Relaxed structures: CdSn7O8

Sheets with different numbers of (001) layers were taken from layered CdSn7O8, stacked as in the bulk. Indices refer to the conventional cell of the ordered crystal (Pmm2). On the tetragonal axes of the simpler crystal in which Cd and Sn aren't told apart, (001) is of the type {001}. Each sheet stands free in vacuum, and its atoms and in-plane lattice relaxed.

CdSn7O8 (Pmm2), relaxed in LDA (SIESTA):
{"group": "Pmm2", "cell": {"a": 3.811, "b": 15.18, "c": 4.611}, "sites": [["Cd", "1b", 0, 0.5, 0.263], ["O", "1c", 0.5, 0, 0.992], ["O", "1d", 0.5, 0.5, 0.0267], ["O", "2g", 0, 0.1244, 0.988], ["O", "2g", 0, 0.3705, 0.0045], ["O", "2h", 0.5, 0.2496, 0.9931], ["Sn", "1a", 0, 0, 0.2405], ["Sn", "2g", 0, 0.2484, 0.2454], ["Sn", "2h", 0.5, 0.1255, 0.7379], ["Sn", "2h", 0.5, 0.3805, 0.7699]]}

A sheet of CdSn7O8 (Pmm2), 1 layer, relaxed in r2SCAN+rVV10 (our DFT code):
16
Lattice="14.1617 0 0 0 4.0724 0 0 0 15.3708" pbc="T T F"
Sn 0 0 6.364
Sn 3.545 0 6.487
Sn 10.617 0 6.487
Cd 7.081 0 6.981
O 0 2.036 7.367
O 3.485 2.036 7.462
O 10.677 2.036 7.462
O 1.732 0 7.681
O 12.429 0 7.681
O 7.081 2.036 7.709
O 5.095 0 7.936
O 9.067 0 7.936
Sn 1.718 2.036 8.704
Sn 12.444 2.036 8.704
Sn 5.178 2.036 8.886
Sn 8.984 2.036 8.886

A sheet of CdSn7O8 (Pmm2), 1 layer, relaxed in rVV10 (our DFT code):
16
Lattice="14.6742 0 0 0 4.1562 0 0 0 15.3708" pbc="T T F"
Sn 0 0 6.373
Sn 3.629 0 6.456
Sn 11.045 0 6.456
Cd 7.337 0 7.005
O 0 2.078 7.396
O 3.589 2.078 7.464
O 11.085 2.078 7.464
O 1.786 0 7.703
O 12.888 0 7.703
O 7.337 2.078 7.732
O 5.282 0 7.882
O 9.392 0 7.882
Sn 1.776 2.078 8.738
Sn 12.898 2.078 8.738
Sn 5.345 2.078 8.872
Sn 9.329 2.078 8.872

A sheet of CdSn7O8 (Pmm2), 1 layer, relaxed in LDA (SIESTA):
16
Lattice="14.2189 0 0 0 4.1081 0 0 0 15.3708" pbc="T T F"
Sn 0 0 6.354
Sn 3.521 0 6.451
Sn 10.698 0 6.451
Cd 7.109 0 7.087
O 0 2.054 7.339
O 3.481 2.054 7.425
O 10.738 2.054 7.425
O 1.725 0 7.713
O 12.494 0 7.713
O 7.109 2.054 7.746
O 5.101 0 7.92
O 9.118 0 7.92
Sn 1.714 2.054 8.713
Sn 12.505 2.054 8.713
Sn 5.156 2.054 8.881
Sn 9.063 2.054 8.881

A sheet of CdSn7O8 (Pmm2), 2 layers, relaxed in r2SCAN+rVV10 (our DFT code):
32
Lattice="14.7702 0 0 0 3.9286 0 0 0 20.2246" pbc="T T F"
Sn 0 0 6.521
Sn 3.644 0 6.571
Sn 11.126 0 6.571
Cd 7.385 0 6.799
O 0 1.964 7.6
O 7.385 1.964 7.587
O 1.822 0 7.745
O 12.948 0 7.745
O 3.664 1.964 7.653
O 11.107 1.964 7.653
O 5.397 0 7.819
O 9.374 0 7.819
Sn 5.488 1.964 8.827
Sn 9.282 1.964 8.827
Sn 1.804 1.964 8.861
Sn 12.966 1.964 8.861
Sn 0 0 11.33
Sn 3.631 0 11.328
Sn 11.139 0 11.328
Cd 7.385 0 11.504
O 0 1.964 12.394
O 3.602 1.964 12.365
O 11.168 1.964 12.365
O 1.811 0 12.54
O 5.38 0 12.525
O 9.391 0 12.525
O 12.959 0 12.54
O 7.385 1.964 12.488
Sn 1.828 1.964 13.628
Sn 5.494 1.964 13.591
Sn 9.276 1.964 13.591
Sn 12.942 1.964 13.628

A sheet of CdSn7O8 (Pmm2), 2 layers, relaxed in rVV10 (our DFT code):
32
Lattice="15.0957 0 0 0 4.0543 0 0 0 20.2246" pbc="T T F"
Sn 0 0 6.408
Sn 3.713 0 6.456
Sn 11.382 0 6.456
Cd 7.548 0 6.792
O 0 2.027 7.486
O 3.728 2.027 7.543
O 11.368 2.027 7.543
O 7.548 2.027 7.555
O 1.853 0 7.671
O 5.499 0 7.746
O 9.597 0 7.746
O 13.243 0 7.671
Sn 1.837 2.027 8.777
Sn 5.576 2.027 8.771
Sn 9.52 2.027 8.771
Sn 13.258 2.027 8.777
Sn 0 0 11.407
Sn 3.697 0 11.383
Sn 11.399 0 11.383
Cd 7.548 0 11.608
O 3.683 2.027 12.439
O 11.413 2.027 12.439
O 0 2.027 12.478
O 7.548 2.027 12.513
O 1.849 0 12.649
O 5.498 0 12.607
O 9.598 0 12.607
O 13.247 0 12.649
Sn 1.867 2.027 13.733
Sn 5.601 2.027 13.667
Sn 9.495 2.027 13.667
Sn 13.229 2.027 13.733

A sheet of CdSn7O8 (Pmm2), 2 layers, relaxed in LDA (SIESTA):
32
Lattice="14.9551 0 0 0 3.9367 0 0 0 20.2246" pbc="T T F"
Sn 0 0 6.559
Sn 3.659 0 6.593
Sn 11.296 0 6.593
Cd 7.478 0 7.007
O 0 1.968 7.649
O 3.679 1.968 7.691
O 11.276 1.968 7.691
O 1.828 0 7.807
O 5.449 0 7.847
O 9.506 0 7.847
O 13.127 0 7.807
O 7.478 1.968 7.796
Sn 1.817 1.968 8.919
Sn 5.501 1.968 8.915
Sn 9.454 1.968 8.915
Sn 13.138 1.968 8.919
Sn 3.66 0 11.243
Sn 11.295 0 11.243
Sn 0 0 11.264
Cd 7.478 0 11.462
O 3.652 1.968 12.31
O 11.303 1.968 12.31
O 5.463 0 12.425
O 9.492 0 12.425
O 0 1.968 12.352
O 7.478 1.968 12.383
O 1.835 0 12.486
O 13.12 0 12.486
Sn 5.56 1.968 13.507
Sn 9.395 1.968 13.507
Sn 1.851 1.968 13.585
Sn 13.104 1.968 13.585
